Relaxed structures: Sc2InAlO6

One point defect at a time was put into Sc2InAlO6: In vacancy; Al-on-In antisite. The perfect cell has 40 atoms. Its lattice was held, and the atoms relaxed.

A neutral In vacancy in Sc2InAlO6 (R3), 40-atom cell, spin-polarized, relaxed in PBE (VASP):
{"group": "R3", "cell": {"a": 10.571, "c": 14.163}, "sites": [["Al", "3a", 0, 0, 0.85], ["Al", "9b", 0.1672, 0.8317, 0.1855], ["In", "9b", 0.1658, 0.3356, 0.6914], ["O", "9b", 0.001, 0.3206, 0.5829], ["O", "9b", 0.0023, 0.8237, 0.5761], ["O", "9b", 0.0169, 0.8416, 0.2423], ["O", "9b", 0.0235, 0.6858, 0.0844], ["O", "9b", 0.0281, 0.1931, 0.089], ["O", "9b", 0.1416, 0.001, 0.7543], ["O", "9b", 0.1459, 0.4481, 0.0901], ["O", "9b", 0.1676, 0.1537, 0.9129], ["Sc", "3a", 0, 0, 0.1701], ["Sc", "3a", 0, 0, 0.6394], ["Sc", "9b", 0.1663, 0.8289, 0.4795], ["Sc", "9b", 0.1673, 0.824, 0.9718]]}

A neutral Al-on-In antisite in Sc2InAlO6 (R3), 40-atom cell, relaxed in PBE (VASP):
{"group": "R3", "cell": {"a": 10.571, "c": 14.163}, "sites": [["Al", "3a", 0, 0, 0.3552], ["Al", "3a", 0, 0, 0.8507], ["Al", "9b", 0.0046, 0.5059, 0.8528], ["In", "9b", 0.1651, 0.8312, 0.6917], ["O", "9b", 0.0147, 0.8567, 0.251], ["O", "9b", 0.0177, 0.3506, 0.2446], ["O", "9b", 0.0277, 0.6937, 0.0913], ["O", "9b", 0.0278, 0.1962, 0.0901], ["O", "9b", 0.1451, 0.0045, 0.7547], ["O", "9b", 0.1515, 0.6679, 0.2481], ["O", "9b", 0.1683, 0.0169, 0.4126], ["O", "9b", 0.1683, 0.1562, 0.9142], ["Sc", "3a", 0, 0, 0.1469], ["Sc", "3a", 0, 0, 0.6399], ["Sc", "9b", 0.0074, 0.5018, 0.1435], ["Sc", "9b", 0.1677, 0.3403, 0.9745]]}
